Relaxed structures: LaZn

In LaZn, every Zn atom was replaced by Mg, Ag or Hg. Each began in the structure of LaZn, and the atoms and the lattice relaxed within its symmetry.

LaZn (Pm-3m), relaxed in PBEsol (Quantum ESPRESSO):
{"group": "Pm-3m", "cell": {"a": 3.687}, "sites": [["La", "1a", 0, 0, 0], ["Zn", "1b", 0.5, 0.5, 0.5]]}

LaZn (Pm-3m), relaxed in RPBE (SIESTA):
{"group": "Pm-3m", "cell": {"a": 3.818}, "sites": [["La", "1a", 0, 0, 0], ["Zn", "1b", 0.5, 0.5, 0.5]]}

LaMg (Pm-3m), relaxed in PBE (VASP):
{"group": "Pm-3m", "cell": {"a": 3.96}, "sites": [["La", "1a", 0, 0, 0], ["Mg", "1b", 0.5, 0.5, 0.5]]}

LaMg (Pm-3m), relaxed in RPBE (SIESTA):
{"group": "Pm-3m", "cell": {"a": 4.009}, "sites": [["La", "1a", 0, 0, 0], ["Mg", "1b", 0.5, 0.5, 0.5]]}

LaAg (Pm-3m), relaxed in RPBE (SIESTA):
{"group": "Pm-3m", "cell": {"a": 3.874}, "sites": [["Ag", "1b", 0.5, 0.5, 0.5], ["La", "1a", 0, 0, 0]]}

LaHg (Pm-3m), relaxed in PBEsol (Quantum ESPRESSO):
{"group": "Pm-3m", "cell": {"a": 3.839}, "sites": [["Hg", "1b", 0.5, 0.5, 0.5], ["La", "1a", 0, 0, 0]]}

LaHg (Pm-3m), relaxed in r2SCAN (GPAW):
{"group": "Pm-3m", "cell": {"a": 3.91}, "sites": [["Hg", "1b", 0.5, 0.5, 0.5], ["La", "1a", 0, 0, 0]]}

LaHg (Pm-3m), relaxed in RPBE (SIESTA):
{"group": "Pm-3m", "cell": {"a": 3.94}, "sites": [["Hg", "1b", 0.5, 0.5, 0.5], ["La", "1a", 0, 0, 0]]}

LaMg (Pm-3m), held on the lattice of LaZn, relaxed in PBEsol (Quantum ESPRESSO):
{"group": "Pm-3m", "cell": {"a": 3.686}, "sites": [["La", "1a", 0, 0, 0], ["Mg", "1b", 0.5, 0.5, 0.5]]}

LaMg (Pm-3m), held on the lattice of LaZn, relaxed in PBE (VASP):
{"group": "Pm-3m", "cell": {"a": 3.763}, "sites": [["La", "1a", 0, 0, 0], ["Mg", "1b", 0.5, 0.5, 0.5]]}

LaMg (Pm-3m), held on the lattice of LaZn, relaxed in RPBE (SIESTA):
{"group": "Pm-3m", "cell": {"a": 3.819}, "sites": [["La", "1a", 0, 0, 0], ["Mg", "1b", 0.5, 0.5, 0.5]]}
